Relaxed structures: InSc3O6

Hydrostatic pressure was applied to InSc3O6. The atoms and the lattice relaxed at each pressure.

InSc3O6 (Pm), relaxed in rev-vdW-DF2 (CP2K):
{"group": "Pm", "cell": {"a": 5.996, "b": 3.451, "c": 6.449, "beta": 108.11}, "sites": [["In", "1b", 0.8099, 0.5, 0.9348], ["O", "1a", 0.1948, 0, 0.5702], ["O", "1a", 0.4169, 0, 0.2587], ["O", "1a", 0.9648, 0, 0.8626], ["O", "1b", 0.4512, 0.5, 0.8838], ["O", "1b", 0.6861, 0.5, 0.5708], ["O", "1b", 0.9226, 0.5, 0.2751], ["Sc", "1a", 0.3109, 0, 0.9267], ["Sc", "1a", 0.8212, 0, 0.4566], ["Sc", "1b", 0.3156, 0.5, 0.4425]]}

InSc3O6 (Pm), at 2 GPa, relaxed in r2SCAN (VASP):
{"group": "Pm", "cell": {"a": 5.947, "b": 3.438, "c": 6.416, "beta": 108.03}, "sites": [["In", "1b", 0.8088, 0.5, 0.9322], ["O", "1a", 0.1942, 0, 0.571], ["O", "1a", 0.421, 0, 0.2597], ["O", "1a", 0.9646, 0, 0.872], ["O", "1b", 0.4535, 0.5, 0.8853], ["O", "1b", 0.688, 0.5, 0.5731], ["O", "1b", 0.9222, 0.5, 0.2712], ["Sc", "1a", 0.3096, 0, 0.9248], ["Sc", "1a", 0.8172, 0, 0.451], ["Sc", "1b", 0.3149, 0.5, 0.4417]]}

InSc3O6 (Pm), at 2 GPa, relaxed in PBE (GPAW):
{"group": "Pm", "cell": {"a": 5.971, "b": 3.442, "c": 6.454, "beta": 107.98}, "sites": [["In", "1b", 0.809, 0.5, 0.9332], ["O", "1a", 0.1944, 0, 0.5707], ["O", "1a", 0.4178, 0, 0.2586], ["O", "1a", 0.9649, 0, 0.869], ["O", "1b", 0.4538, 0.5, 0.888], ["O", "1b", 0.6869, 0.5, 0.5716], ["O", "1b", 0.9227, 0.5, 0.2721], ["Sc", "1a", 0.3101, 0, 0.9258], ["Sc", "1a", 0.8197, 0, 0.4533], ["Sc", "1b", 0.3147, 0.5, 0.4397]]}

InSc3O6 (Pm), at 2 GPa, relaxed in rev-vdW-DF2 (CP2K):
{"group": "Pm", "cell": {"a": 5.973, "b": 3.44, "c": 6.417, "beta": 108.19}, "sites": [["In", "1b", 0.8105, 0.5, 0.9354], ["O", "1a", 0.1949, 0, 0.5702], ["O", "1a", 0.4176, 0, 0.259], ["O", "1a", 0.9644, 0, 0.8613], ["O", "1b", 0.4513, 0.5, 0.8826], ["O", "1b", 0.6859, 0.5, 0.571], ["O", "1b", 0.9227, 0.5, 0.2757], ["Sc", "1a", 0.3111, 0, 0.9265], ["Sc", "1a", 0.8202, 0, 0.4568], ["Sc", "1b", 0.3154, 0.5, 0.4434]]}

InSc3O6 (Pm), at 4 GPa, relaxed in r2SCAN (VASP):
{"group": "Pm", "cell": {"a": 5.928, "b": 3.428, "c": 6.384, "beta": 108.06}, "sites": [["In", "1b", 0.809, 0.5, 0.9326], ["O", "1a", 0.1942, 0, 0.5708], ["O", "1a", 0.4216, 0, 0.2601], ["O", "1a", 0.9642, 0, 0.8708], ["O", "1b", 0.4529, 0.5, 0.8836], ["O", "1b", 0.688, 0.5, 0.5732], ["O", "1b", 0.9222, 0.5, 0.2718], ["Sc", "1a", 0.3096, 0, 0.9248], ["Sc", "1a", 0.8171, 0, 0.4516], ["Sc", "1b", 0.3152, 0.5, 0.4426]]}

InSc3O6 (Pm), at 4 GPa, relaxed in PBE (GPAW):
{"group": "Pm", "cell": {"a": 5.949, "b": 3.433, "c": 6.418, "beta": 108.03}, "sites": [["In", "1b", 0.8092, 0.5, 0.9336], ["O", "1a", 0.1945, 0, 0.5704], ["O", "1a", 0.4191, 0, 0.259], ["O", "1a", 0.9645, 0, 0.8681], ["O", "1b", 0.4529, 0.5, 0.8859], ["O", "1b", 0.687, 0.5, 0.572], ["O", "1b", 0.9226, 0.5, 0.2727], ["Sc", "1a", 0.3101, 0, 0.9257], ["Sc", "1a", 0.819, 0, 0.4534], ["Sc", "1b", 0.315, 0.5, 0.4411]]}

InSc3O6 (Pm), at 4 GPa, relaxed in rev-vdW-DF2 (CP2K):
{"group": "Pm", "cell": {"a": 5.952, "b": 3.43, "c": 6.384, "beta": 108.25}, "sites": [["In", "1b", 0.811, 0.5, 0.9359], ["O", "1a", 0.1947, 0, 0.5701], ["O", "1a", 0.4182, 0, 0.2595], ["O", "1a", 0.9643, 0, 0.8606], ["O", "1b", 0.4506, 0.5, 0.8799], ["O", "1b", 0.686, 0.5, 0.5713], ["O", "1b", 0.9226, 0.5, 0.2764], ["Sc", "1a", 0.3114, 0, 0.9264], ["Sc", "1a", 0.8197, 0, 0.4571], ["Sc", "1b", 0.3156, 0.5, 0.4448]]}

InSc3O6 (Pm), at 8 GPa, relaxed in r2SCAN (VASP):
{"group": "Pm", "cell": {"a": 5.893, "b": 3.41, "c": 6.326, "beta": 108.11}, "sites": [["In", "1b", 0.8092, 0.5, 0.9334], ["O", "1a", 0.1941, 0, 0.5705], ["O", "1a", 0.4223, 0, 0.2607], ["O", "1a", 0.9635, 0, 0.8688], ["O", "1b", 0.4518, 0.5, 0.8806], ["O", "1b", 0.6881, 0.5, 0.5733], ["O", "1b", 0.9224, 0.5, 0.2729], ["Sc", "1a", 0.3097, 0, 0.925], ["Sc", "1a", 0.8173, 0, 0.4526], ["Sc", "1b", 0.3157, 0.5, 0.4442]]}

InSc3O6 (Pm), at 8 GPa, relaxed in PBE (GPAW):
{"group": "Pm", "cell": {"a": 5.908, "b": 3.415, "c": 6.353, "beta": 108.1}, "sites": [["In", "1b", 0.8096, 0.5, 0.9345], ["O", "1a", 0.1945, 0, 0.57], ["O", "1a", 0.4211, 0, 0.2599], ["O", "1a", 0.9638, 0, 0.8664], ["O", "1b", 0.4514, 0.5, 0.882], ["O", "1b", 0.6872, 0.5, 0.5725], ["O", "1b", 0.9226, 0.5, 0.274], ["Sc", "1a", 0.3101, 0, 0.9256], ["Sc", "1a", 0.8182, 0, 0.4539], ["Sc", "1b", 0.3156, 0.5, 0.4434]]}

InSc3O6 (Pm), at 8 GPa, relaxed in rev-vdW-DF2 (CP2K):
{"group": "Pm", "cell": {"a": 5.91, "b": 3.412, "c": 6.327, "beta": 108.31}, "sites": [["In", "1b", 0.8113, 0.5, 0.9368], ["O", "1a", 0.1944, 0, 0.5697], ["O", "1a", 0.4202, 0, 0.2603], ["O", "1a", 0.9641, 0, 0.8601], ["O", "1b", 0.4491, 0.5, 0.8758], ["O", "1b", 0.6865, 0.5, 0.5719], ["O", "1b", 0.9224, 0.5, 0.2775], ["Sc", "1a", 0.3116, 0, 0.9263], ["Sc", "1a", 0.8185, 0, 0.4568], ["Sc", "1b", 0.316, 0.5, 0.4468]]}
